Crystal record: InScAlAs3 (Imm2)

This crystal was derived from InGaAlAs3 (Imm2; itself made from In2GaAs3 by substitution) by replacing Ga by Sc.

We optimised the atoms and lattice with plane-wave PBEsol in Quantum ESPRESSO, keeping the symmetry. We then ran the hybrid HSE06 (our DFT code) on the result. For comparison we relaxed it with the machine-learned potential PET-OMAD-S.

Computing times, on virtual CPUs of a shared Intel Xeon (Granite Rapids) server
Method | k-points | One run
PBEsol (Quantum ESPRESSO) | 9×9×9 | 2.6 min on 8 CPUs
HSE06 (our DFT code) | 5×5×5 | not given
PET-OMAD-S | n/a | under 1 s on 1 CPU
One run is the wall time to compute the 6-atom cell from scratch, at fixed geometry with those k-points, plus any analysis of its bands, orbitals and charges, which differs between methods.

Method | Band gap (eV) | Formation energy (eV/atom) | Volume per atom (Å³) | Bulk modulus (GPa)
PBEsol | 0.88 | −0.442 | 26.24 | n/a
HSE06 | 1.73 | n/a | n/a | n/a
PET-OMAD-S | n/a | −0.454 | 26.18 | 61

In PBEsol the gap is indirect; the valence edge is mainly As p.

At 0 K, PET-OMAD-S finds no imaginary vibration in a supercell of 24 atoms.

data_InScAlAs3
_symmetry_space_group_name_H-M 'Imm2'
_symmetry_Int_Tables_number 44
_cell_length_a 4.164
_cell_length_b 4.195
_cell_length_c 18.033
_cell_angle_alpha 90
_cell_angle_beta 90
_cell_angle_gamma 90
loop_
_atom_site_label
_atom_site_fract_x
_atom_site_fract_y
_atom_site_fract_z
Al1 0 0 0.6665
Sc1 0 0 0.0032
As1 0 0.5 0.2419
As2 0.5 0 0.0918
As3 0.5 0 0.4176
In1 0 0 0.329

Sc has 4 As at 2.60 to 2.62 Å; Al has 4 As at 2.49 Å; In has 4 As at 2.62 Å.